Tetragonal Zr5TaGe4 from first principles

The starting structure is a calculated one, made by putting other elements into a structure from the Materials Project or the Crystallography Open Database and relaxing it with the learned potential PET-OMat.

We optimised the atoms and lattice with plane-wave r2SCAN in VASP, keeping the symmetry. For comparison we relaxed it with PBEsol (GPAW), the machine-learned potential PET-OMAD-S and GAM (VASP).

Computing times, on virtual CPUs of a shared Intel Xeon server
Method | k-points | One run
r2SCAN (VASP) | 4×4×8 | not given
r2SCAN (GPAW) | 4×4×8 | 2.4 min on 8 CPUs
PBEsol (GPAW) | 4×4×8 | 2.8 min on 2 CPUs
GAM (VASP) | 4×4×8 | not given
PET-OMAD-S | n/a | under 1 s on 1 CPU
One run is the wall time to compute the 10-atom cell from scratch, at fixed geometry with those k-points, plus any analysis of its bands, orbitals and charges, which differs between methods.

GAM is a nonseparable gradient functional of the Minnesota family, made for molecules, including those with transition metals. The density of states is a broadened average over interpolated bands, and can be 20% or more from the value at the Fermi level itself. The k-mesh alone can make changes of about 3% in the density of states, so its trend here is hardly resolved. A review of the runs doubts the density of states from r2SCAN (VASP), PBEsol (GPAW) and GAM (VASP), as the k-mesh, or the interpolation on it, may be too coarse.

{"space_group": "P4/m (No. 83)", "abc_angstrom": [7.083, 7.083, 3.773], "angles": [90, 90, 90], "sites": [["Ge", "4j", 0.3719, 0.1305, 0], ["Zr", "1a", 0, 0, 0], ["Zr", "4k", 0.1777, 0.3326, 0.5], ["Ta", "1c", 0.5, 0.5, 0]]}

Method | Formation energy (eV/atom) | Volume per atom (Å³) | Bulk modulus (GPa) | Density of states at E_F (states/eV per atom)
r2SCAN | −0.841 | 18.93 | n/a | 0.64
PBEsol | −0.853 | 18.40 | n/a | 0.65
PET-OMAD-S | −0.848 | 18.38 | 127 | n/a
GAM | −0.748 | 18.67 | n/a | 0.59

It has no band gap in r2SCAN, and the states at the Fermi level are mainly Zr d.

At 0 K, PET-OMAD-S finds no imaginary vibration in a supercell of 20 atoms.